Relaxed structures: IrPtGeSi

A uniaxial stress strained IrPtGeSi along [010]. Positive strain is tensile. Indices refer to the conventional cell of the ordered crystal (P21/m). The atoms and the rest of the lattice relaxed, so that the only stress is the imposed one.

IrPtGeSi (P21/m), -1.5% uniaxial strain along [010], relaxed in PBEsol (VASP):
{"group": "P2_1/m", "cell": {"a": 5.469, "b": 3.56, "c": 6.204, "beta": 90.67}, "sites": [["Ge", "2e", 0.3228, 0.25, 0.0782], ["Ir", "2e", 0.4963, 0.25, 0.6897], ["Pt", "2e", 0.0011, 0.75, 0.2167], ["Si", "2e", 0.2003, 0.75, 0.5821]]}

IrPtGeSi (P21/m), -3% uniaxial strain along [010], relaxed in PBEsol (VASP):
{"group": "P2_1/m", "cell": {"a": 5.489, "b": 3.506, "c": 6.244, "beta": 90.73}, "sites": [["Ge", "2e", 0.3222, 0.25, 0.0758], ["Ir", "2e", 0.4965, 0.25, 0.6898], ["Pt", "2e", 0.0007, 0.75, 0.2165], ["Si", "2e", 0.2002, 0.75, 0.5796]]}

IrPtGeSi (P21/m), -4.5% uniaxial strain along [010], relaxed in PBEsol (VASP):
{"group": "P2_1/m", "cell": {"a": 5.516, "b": 3.451, "c": 6.278, "beta": 90.77}, "sites": [["Ge", "2e", 0.3218, 0.25, 0.0734], ["Ir", "2e", 0.4966, 0.25, 0.6897], ["Pt", "2e", 0.0003, 0.75, 0.2158], ["Si", "2e", 0.2, 0.75, 0.5769]]}

IrPtGeSi (P21/m), -4.5% uniaxial strain along [010], other dimensions held, relaxed in PBEsol (VASP):
{"group": "P2_1/m", "cell": {"a": 5.452, "b": 3.451, "c": 6.165, "beta": 90.6}, "sites": [["Ge", "2e", 0.3241, 0.25, 0.0749], ["Ir", "2e", 0.4942, 0.25, 0.6889], ["Pt", "2e", 0.003, 0.75, 0.2124], ["Si", "2e", 0.1965, 0.75, 0.5783]]}
